Relaxed structures: TiSnPt2Se8

In a sheet of TiSnPt2Se8, one Pt atom in 6 (site 1 of 2) was replaced by Al, V or Fe. All runs used one cell of 36 atoms, in which the atoms and the in-plane lattice relaxed.

A sheet of TiSnPt2Se8, relaxed in r2SCAN:
36
Lattice="11.1208 0 0 0 12.5725 0 0 0 16.3191" pbc="T T F"
Se 0 10.416 6.524
Se 3.707 10.416 6.524
Se 7.414 10.416 6.524
Se 1.853 0.849 6.643
Se 5.56 0.849 6.643
Se 9.267 0.849 6.643
Se 0 4.335 6.606
Se 3.707 4.335 6.606
Se 7.414 4.335 6.606
Se 1.853 7.427 6.719
Se 5.56 7.427 6.719
Se 9.267 7.427 6.719
Pt 1.853 9.559 8.043
Pt 5.56 9.559 8.043
Pt 9.267 9.559 8.043
Sn 1.853 3.057 8.116
Sn 5.56 3.057 8.116
Sn 9.267 3.057 8.116
Pt 0 6.372 8.054
Pt 3.707 6.372 8.054
Pt 7.414 6.372 8.054
Ti 0 12.292 8.135
Ti 3.707 12.292 8.135
Ti 7.414 12.292 8.135
Se 0 8.504 9.368
Se 3.707 8.504 9.368
Se 7.414 8.504 9.368
Se 1.853 5.445 9.462
Se 5.56 5.445 9.462
Se 9.267 5.445 9.462
Se 0 1.951 9.665
Se 3.707 1.951 9.665
Se 7.414 1.951 9.665
Se 1.853 11.515 9.695
Se 5.56 11.515 9.695
Se 9.267 11.515 9.695

A sheet of TiSnPt2Se8, relaxed in PBEsol:
36
Lattice="11.0351 0 0 0 12.3673 0 0 0 16.3191" pbc="T T F"
Se 0 10.247 6.475
Se 3.678 10.247 6.475
Se 7.357 10.247 6.475
Se 0 4.275 6.603
Se 3.678 4.275 6.603
Se 7.357 4.275 6.603
Se 1.839 0.779 6.656
Se 5.518 0.779 6.656
Se 9.196 0.779 6.656
Se 1.839 7.339 6.718
Se 5.518 7.339 6.718
Se 9.196 7.339 6.718
Pt 0 6.288 8.048
Pt 3.678 6.288 8.048
Pt 7.357 6.288 8.048
Pt 1.839 9.472 8.036
Pt 5.518 9.472 8.036
Pt 9.196 9.472 8.036
Sn 1.839 2.973 8.112
Sn 5.518 2.973 8.112
Sn 9.196 2.973 8.112
Ti 0 12.011 8.155
Ti 3.678 12.011 8.155
Ti 7.357 12.011 8.155
Se 1.839 5.372 9.448
Se 5.518 5.372 9.448
Se 9.196 5.372 9.448
Se 0 8.41 9.358
Se 3.678 8.41 9.358
Se 7.357 8.41 9.358
Se 0 1.868 9.669
Se 3.678 1.868 9.669
Se 7.357 1.868 9.669
Se 1.839 11.352 9.75
Se 5.518 11.352 9.75
Se 9.196 11.352 9.75

Al substituting for Pt (site 1 of 2) in a sheet of TiSnPt2Se8, 1 in 6, relaxed in r2SCAN:
36
Lattice="10.9946 0 0 0 12.6358 0 0 0 16.3191" pbc="T T F"
Se 0.026 10.484 6.513
Se 3.639 10.484 6.513
Se 7.33 10.469 6.49
Se 1.832 0.898 6.61
Se 5.521 0.9 6.623
Se 9.138 0.9 6.623
Se 3.682 4.366 6.599
Se 7.33 4.401 6.609
Se 10.977 4.366 6.599
Se 1.832 7.377 6.68
Se 5.49 7.493 6.738
Se 9.169 7.493 6.738
Al 1.832 9.494 8.047
Sn 1.832 3.094 8.104
Sn 5.498 3.101 8.142
Sn 9.162 3.101 8.142
Pt 3.672 6.395 8.072
Pt 7.33 6.423 8.074
Pt 10.987 6.395 8.072
Pt 5.483 9.632 8.054
Pt 9.176 9.632 8.054
Ti 7.33 12.319 8.1
Ti 3.696 12.382 8.081
Ti 10.963 12.382 8.081
Se 3.715 8.502 9.429
Se 10.944 8.502 9.429
Se 7.33 8.567 9.381
Se 1.832 5.456 9.479
Se 5.516 5.453 9.501
Se 9.143 5.453 9.501
Se 1.832 11.525 9.606
Se 0.01 1.935 9.675
Se 3.655 1.935 9.675
Se 7.33 1.914 9.674
Se 5.498 11.586 9.69
Se 9.161 11.586 9.69

Al substituting for Pt (site 1 of 2) in a sheet of TiSnPt2Se8, 1 in 6, relaxed in PBEsol:
36
Lattice="10.8837 0 0 0 12.4654 0 0 0 16.3191" pbc="T T F"
Se 0.031 10.348 6.466
Se 3.597 10.348 6.466
Se 7.256 10.331 6.454
Se 1.814 0.828 6.616
Se 5.475 0.852 6.635
Se 9.037 0.852 6.635
Se 3.654 4.319 6.59
Se 10.858 4.319 6.59
Se 7.256 4.367 6.613
Se 1.814 7.284 6.668
Se 5.435 7.43 6.743
Se 9.077 7.43 6.743
Al 1.814 9.386 8.034
Pt 5.422 9.573 8.048
Pt 9.09 9.573 8.048
Sn 1.814 3.017 8.078
Sn 5.443 3.038 8.145
Sn 9.069 3.038 8.145
Pt 3.638 6.319 8.068
Pt 10.873 6.319 8.068
Pt 7.256 6.363 8.077
Ti 7.256 12.101 8.117
Ti 3.683 12.157 8.1
Ti 10.829 12.157 8.1
Se 3.683 8.416 9.425
Se 10.829 8.416 9.425
Se 7.256 8.503 9.373
Se 1.814 5.38 9.461
Se 5.463 5.394 9.499
Se 9.048 5.394 9.499
Se 1.814 11.37 9.637
Se 7.256 1.833 9.685
Se 0.016 1.853 9.673
Se 3.611 1.853 9.673
Se 5.45 11.456 9.743
Se 9.062 11.456 9.743

V substituting for Pt (site 1 of 2) in a sheet of TiSnPt2Se8, 1 in 6, spin-polarized, relaxed in r2SCAN:
36
Lattice="11.1092 0 0 0 12.5766 0 0 0 16.3191" pbc="T T F"
Se 0.049 10.409 6.544
Se 3.654 10.409 6.544
Se 7.406 10.382 6.471
Se 5.603 0.847 6.56
Se 9.209 0.847 6.56
Se 1.852 0.913 6.626
Se 0.001 4.32 6.637
Se 3.702 4.32 6.637
Se 7.406 4.344 6.602
Se 1.852 7.415 6.797
Se 5.541 7.415 6.753
Se 9.271 7.415 6.753
Pt 5.551 9.566 8.036
Pt 9.261 9.566 8.036
Ti 3.834 12.441 7.995
Ti 10.978 12.441 7.995
Sn 5.555 3.082 8.129
Sn 9.258 3.082 8.129
Pt 3.711 6.359 8.106
Pt 7.406 6.367 8.08
Pt 11.101 6.359 8.106
V 1.852 9.683 8.117
Ti 7.406 12.199 8.111
Sn 1.852 3.087 8.151
Se 3.743 8.488 9.414
Se 7.406 8.514 9.368
Se 11.069 8.488 9.414
Se 1.852 5.443 9.516
Se 5.577 5.417 9.51
Se 9.236 5.417 9.51
Se 7.406 1.89 9.605
Se 1.852 11.459 9.618
Se 0.01 1.893 9.675
Se 3.694 1.893 9.675
Se 5.541 11.537 9.655
Se 9.271 11.537 9.655

V substituting for Pt (site 1 of 2) in a sheet of TiSnPt2Se8, 1 in 6, spin-polarized, relaxed in PBEsol:
36
Lattice="11.0006 0 0 0 12.3923 0 0 0 16.3191" pbc="T T F"
Se 7.334 10.227 6.427
Se 0.082 10.246 6.51
Se 3.585 10.246 6.51
Se 5.565 0.782 6.556
Se 9.102 0.782 6.556
Se 1.833 0.873 6.648
Se 0.011 4.259 6.642
Se 3.656 4.259 6.642
Se 7.334 4.298 6.593
Se 1.833 7.336 6.811
Se 5.481 7.336 6.753
Se 9.186 7.336 6.753
Pt 5.491 9.498 8.024
Pt 9.177 9.498 8.024
Ti 3.819 12.213 8.012
Ti 10.848 12.213 8.012
Sn 5.497 3.008 8.12
Sn 9.17 3.008 8.12
Pt 3.676 6.276 8.106
Pt 7.334 6.294 8.074
Pt 10.991 6.276 8.106
V 1.833 9.591 8.1
Ti 7.334 11.967 8.115
Sn 1.833 3.014 8.178
Se 7.334 8.435 9.35
Se 3.684 8.405 9.388
Se 10.983 8.405 9.388
Se 5.528 5.347 9.502
Se 9.139 5.347 9.502
Se 1.833 5.381 9.518
Se 7.334 1.807 9.599
Se 1.833 11.294 9.647
Se 0.006 1.803 9.7
Se 3.661 1.803 9.7
Se 5.488 11.393 9.703
Se 9.179 11.393 9.703

Fe substituting for Pt (site 1 of 2) in a sheet of TiSnPt2Se8, 1 in 6, spin-polarized, relaxed in r2SCAN:
36
Lattice="11.0906 0 0 0 12.5561 0 0 0 16.3191" pbc="T T F"
Se 7.394 10.383 6.498
Se 5.569 0.845 6.597
Se 9.218 0.845 6.597
Se 1.848 0.898 6.632
Se 0 4.324 6.622
Se 3.697 4.324 6.622
Se 7.394 4.34 6.608
Se 0.083 10.366 6.582
Se 3.614 10.366 6.582
Se 5.538 7.423 6.738
Se 9.249 7.423 6.738
Se 1.848 7.427 6.755
Pt 5.528 9.562 8.048
Pt 9.259 9.562 8.048
Sn 1.848 3.068 8.139
Sn 5.543 3.063 8.124
Sn 9.244 3.063 8.124
Pt -0.001 6.363 8.076
Pt 3.697 6.363 8.076
Pt 7.394 6.371 8.072
Fe 1.848 9.518 8.052
Ti 7.394 12.217 8.12
Ti 3.771 12.357 8.07
Ti 11.016 12.357 8.07
Se 0.03 8.507 9.361
Se 3.667 8.507 9.361
Se 7.394 8.509 9.376
Se 1.848 5.437 9.492
Se 5.55 5.435 9.488
Se 9.237 5.435 9.488
Se 7.394 1.921 9.636
Se 1.848 11.38 9.551
Se 0.012 1.921 9.684
Se 3.685 1.921 9.684
Se 5.539 11.521 9.688
Se 9.248 11.521 9.688

Fe substituting for Pt (site 1 of 2) in a sheet of TiSnPt2Se8, 1 in 6, spin-polarized, relaxed in PBEsol:
36
Lattice="10.8838 0 0 0 12.2899 0 0 0 16.3191" pbc="T T F"
Se 7.256 10.171 6.418
Se 0.121 10.115 6.494
Se 3.507 10.115 6.494
Se 5.428 0.755 6.624
Se 9.084 0.755 6.624
Se 0.02 4.257 6.611
Se 3.608 4.257 6.611
Se 7.256 4.256 6.577
Se 1.814 0.801 6.656
Se 5.419 7.308 6.71
Se 9.092 7.308 6.71
Se 1.814 7.405 6.795
Pt 7.256 6.256 8.043
Pt 5.416 9.443 8.022
Pt 9.096 9.443 8.022
Fe 1.814 9.514 8.034
Sn 5.429 2.964 8.102
Sn 9.083 2.964 8.102
Pt 0.01 6.273 8.076
Pt 3.618 6.273 8.076
Ti 0.003 11.92 8.134
Ti 3.625 11.92 8.134
Ti 7.256 11.903 8.104
Sn 1.814 2.978 8.164
Se 0.088 8.424 9.325
Se 3.54 8.424 9.325
Se 7.256 8.372 9.351
Se 5.453 5.324 9.476
Se 9.059 5.324 9.476
Se 1.814 5.356 9.51
Se 0.001 1.785 9.709
Se 3.627 1.785 9.709
Se 7.256 1.8 9.653
Se 1.814 11.148 9.716
Se 5.446 11.279 9.752
Se 9.066 11.279 9.752
